Relaxed structures: MgV2O6

One point defect at a time was put into MgV2O6: O vacancy (2-fold site); V vacancy; H interstitial. The perfect cell has 27 atoms. Its lattice was held, and the atoms relaxed.

A neutral O vacancy (2-fold site) in MgV2O6 (C2/m), 27-atom cell, spin-polarized, relaxed in PBEsol (Quantum ESPRESSO):
26
Lattice="1.4853 0 -6.8396 4.9256 -5.1936 0.3569 -4.9256 -5.1936 -0.3569" pbc="T T T"
O -0.792 -6.974 -6.291
O -0.792 -3.413 -6.291
O 3.971 -5.194 -5.952
V -0.881 -5.194 -5.783
V 3.709 -6.924 -5.361
V 3.709 -3.463 -5.361
O 2.173 -6.971 -4.805
O 2.173 -3.416 -4.805
O -0.139 -8.76 -4.392
O -0.139 -1.627 -4.392
O -0.238 -5.194 -4.238
Mg 0.733 -6.979 -3.422
Mg 0.733 -3.409 -3.422
Mg 5.501 -5.194 -2.932
O 1.719 -8.779 -2.512
O 1.664 -5.194 -2.524
O 1.719 -1.608 -2.512
O -0.677 -7.111 -1.997
O -0.677 -3.277 -1.997
V -2.223 -6.961 -1.503
O 4.165 -5.194 -1.488
V -2.223 -3.426 -1.503
V 2.572 -5.194 -1.115
O -2.369 -5.194 -0.96
O 2.162 -6.932 -0.607
O 2.162 -3.455 -0.607

A neutral V vacancy in MgV2O6 (C2/m), 27-atom cell, spin-polarized, relaxed in PBEsol (Quantum ESPRESSO):
26
Lattice="1.4853 0 -6.8396 4.9256 -5.1936 0.3569 -4.9256 -5.1936 -0.3569" pbc="T T T"
O -0.474 -6.891 -6.159
O -0.474 -3.497 -6.159
O 3.378 -5.194 -5.721
V -0.796 -5.194 -5.589
V 3.619 -6.923 -5.44
V 3.619 -3.464 -5.44
O -2.335 -5.194 -5.052
O 2.227 -7.329 -4.681
O 2.227 -3.059 -4.681
O -0.117 -8.876 -4.555
O -0.117 -1.511 -4.555
O 0.205 -5.194 -4.177
Mg -3.994 -5.194 -3.995
Mg 0.581 -7.254 -3.532
Mg 0.581 -3.133 -3.532
O 1.466 -8.823 -2.394
O 2.532 -5.194 -2.439
O 1.466 -1.564 -2.394
O -0.855 -7.061 -2.153
O -0.855 -3.326 -2.153
O 3.679 -5.194 -2.055
V -2.346 -6.923 -1.455
V -2.346 -3.464 -1.455
O -2.568 -5.194 -0.837
O 2.073 -7.1 -0.477
O 2.073 -3.287 -0.477

A neutral H interstitial in MgV2O6 (C2/m), 27-atom cell, spin-polarized, relaxed in PBEsol (Quantum ESPRESSO):
28
Lattice="1.4853 0 -6.8396 4.9256 -5.1936 0.3569 -4.9256 -5.1936 -0.3569" pbc="T T T"
O -0.838 -6.929 -6.172
O -0.838 -3.458 -6.172
O 4.176 -5.194 -5.827
V -1.214 -5.194 -5.638
V 3.731 -6.934 -5.288
V 3.731 -3.453 -5.288
O -2.78 -5.194 -5.185
O 2.175 -6.866 -4.777
O 2.175 -3.521 -4.777
O -0.217 -8.678 -4.267
O -0.257 -5.194 -4.257
O -0.217 -1.709 -4.267
Mg -4.123 -5.194 -3.687
Mg 0.713 -6.974 -3.325
H 2.409 -5.194 -3.326
Mg 0.713 -3.413 -3.325
O 1.763 -5.194 -2.573
O 1.724 -8.671 -2.439
O 1.724 -1.716 -2.439
O -0.681 -6.945 -1.87
O -0.681 -3.442 -1.87
O 4.35 -5.194 -1.475
V -2.249 -6.936 -1.401
V -2.249 -3.452 -1.401
V 2.827 -5.194 -0.929
O -2.599 -5.194 -0.844
O 2.267 -6.935 -0.503
O 2.267 -3.452 -0.503
